Relaxed structures: Hf2SnGeO8

In Hf2SnGeO8, one O atom in 16 (site 5 of 8) was replaced by N, F or Cl. All runs used one cell of 24 atoms, in which the atoms and the lattice relaxed.

N substituting for O (site 5 of 8) in Hf2SnGeO8 (Pm), 1 in 16, spin-polarized, relaxed in r2SCAN:
24
Lattice="4.7152 3.1531 0.0105 -4.7152 3.1531 -0.0105 0.0209 -3.1531 9.4622" pbc="T T T"
Hf -0.045 0.012 0.147
Hf -0.045 3.141 0.147
O -1.066 1.577 1.088
O -1.064 4.73 1.069
O -3.234 3.135 1.535
O 1.481 3.171 1.546
Ge -2.371 1.577 2.39
Ge 2.372 1.577 2.401
O -1.505 -0.008 3.24
O -1.505 3.161 3.24
O -3.708 1.577 3.671
O 0.998 1.577 3.657
Sn 0.04 0.008 4.605
Sn 0.041 3.145 4.605
O -0.877 1.577 5.57
O 3.885 1.577 5.57
O 1.463 0.011 6.1
O 1.463 3.142 6.1
Hf 2.43 1.577 7.045
Hf -2.366 1.577 7.084
O -1.372 0.018 8.004
O 3.343 -0.018 8.014
O 0.915 -1.577 8.641
N 0.957 1.577 8.617

N substituting for O (site 5 of 8) in Hf2SnGeO8 (Pm), 1 in 16, spin-polarized, relaxed in PBEsol:
24
Lattice="4.7216 3.1523 0.012 -4.7216 3.1523 -0.012 0.0239 -3.1523 9.4575" pbc="T T T"
Hf -0.038 0.009 0.135
Hf -0.038 3.144 0.135
O -1.051 1.576 1.081
O -1.053 4.729 1.059
O -3.234 3.133 1.522
O 1.487 3.171 1.534
Ge -2.367 1.576 2.382
Ge 2.378 1.576 2.394
O -1.514 -0.008 3.241
O -1.514 3.16 3.241
O -3.719 1.576 3.666
O 0.989 1.576 3.65
Sn 0.038 0.007 4.608
Sn 0.038 3.146 4.608
O -0.882 1.576 5.576
O 3.887 1.576 5.582
O 1.468 0.012 6.107
O 1.468 3.14 6.107
Hf -2.368 1.576 7.084
Hf 2.426 1.576 7.058
O -1.373 0.019 8
O 3.349 -0.019 8.012
O 0.921 -1.576 8.632
N 0.962 1.576 8.618

F substituting for O (site 5 of 8) in Hf2SnGeO8 (Pm), 1 in 16, relaxed in r2SCAN:
24
Lattice="4.7459 3.1758 -0.0225 -4.7459 3.1758 0.0225 -0.0453 -3.1758 9.4972" pbc="T T T"
Hf -0.073 0.052 0.188
Hf -0.073 3.123 0.188
O -1.003 4.764 0.981
O -0.989 1.588 1.088
O -3.248 3.068 1.507
O 1.497 3.284 1.484
Ge -2.434 1.588 2.446
Ge 2.385 1.588 2.394
O -1.53 0.026 3.244
O -1.53 3.15 3.244
O 0.975 1.588 3.702
O -3.785 1.588 3.761
Sn 0 0.028 4.626
Sn 0 3.148 4.626
O -0.941 1.588 5.644
O 3.856 1.588 5.568
O 1.405 0.023 6.167
O 1.405 3.153 6.167
Hf 2.471 1.588 6.978
Hf -2.436 1.588 7.142
O 3.274 0.007 8.049
O -1.472 -0.007 8.072
O 0.863 -1.588 8.646
F 0.885 1.588 8.557

F substituting for O (site 5 of 8) in Hf2SnGeO8 (Pm), 1 in 16, relaxed in PBEsol:
24
Lattice="4.7524 3.1722 -0.0252 -4.7524 3.1722 0.0252 -0.0506 -3.1722 9.5078" pbc="T T T"
Hf -0.073 0.054 0.179
Hf -0.073 3.118 0.179
O -0.991 4.758 0.981
O -0.99 1.586 1.071
O -3.252 3.094 1.506
O 1.501 3.25 1.481
Ge 2.381 1.586 2.38
Ge -2.438 1.586 2.453
O -1.537 0.016 3.244
O -1.537 3.156 3.244
O 0.973 1.586 3.701
O -3.795 1.586 3.77
Sn -0.005 0.029 4.635
Sn -0.005 3.143 4.635
O 3.86 1.586 5.588
O -0.959 1.586 5.654
O 1.405 0.028 6.186
O 1.405 3.144 6.186
Hf 2.477 1.586 6.994
Hf -2.448 1.586 7.15
O -1.478 0 8.083
O 3.275 0 8.058
O 0.855 -1.586 8.65
F 0.892 1.586 8.58

Cl substituting for O (site 5 of 8) in Hf2SnGeO8 (Pm), 1 in 16, relaxed in r2SCAN:
24
Lattice="4.8414 3.1573 -0.1382 -4.8414 3.1573 0.1382 -0.2775 -3.1573 9.6738" pbc="T T T"
Hf -0.222 0.072 0.292
Hf -0.222 3.085 0.292
O -1.151 4.736 1.096
O -1.212 1.579 1.155
O 1.402 3.135 1.554
O -3.439 3.18 1.692
Ge 2.315 1.579 2.391
Ge -2.594 1.579 2.611
O -1.646 -0.019 3.347
O -1.646 3.176 3.347
O 0.947 1.579 3.72
O -3.968 1.579 3.882
Sn -0.052 0.053 4.679
Sn -0.052 3.104 4.679
O 4.037 1.579 5.581
O -0.975 1.579 5.7
O 1.451 0.025 6.135
O 1.451 3.132 6.135
Hf 2.585 1.579 6.883
Hf -2.82 1.579 7.458
O 3.134 -0.02 8.11
O -1.707 0.02 8.248
Cl 0.769 1.579 8.637
O 0.561 -1.579 8.785

Cl substituting for O (site 5 of 8) in Hf2SnGeO8 (Pm), 1 in 16, relaxed in PBEsol:
24
Lattice="4.8435 3.1596 -0.1366 -4.8435 3.1596 0.1366 -0.2745 -3.1596 9.669" pbc="T T T"
Hf -0.217 0.072 0.284
Hf -0.217 3.087 0.284
O -1.198 1.58 1.139
O -1.131 4.739 1.076
O 1.407 3.147 1.54
O -3.436 3.172 1.676
Ge 2.318 1.58 2.386
Ge -2.6 1.58 2.606
O -1.649 -0.014 3.341
O -1.649 3.173 3.341
O 0.939 1.58 3.719
O -3.979 1.58 3.883
Sn -0.058 0.056 4.687
Sn -0.058 3.104 4.687
O 4.046 1.58 5.599
O -0.995 1.58 5.718
O 1.457 0.032 6.145
O 1.456 3.128 6.145
Hf 2.59 1.58 6.897
Hf -2.815 1.58 7.447
O 3.138 -0.023 8.109
O -1.705 0.023 8.246
Cl 0.767 1.58 8.624
O 0.565 -1.58 8.78
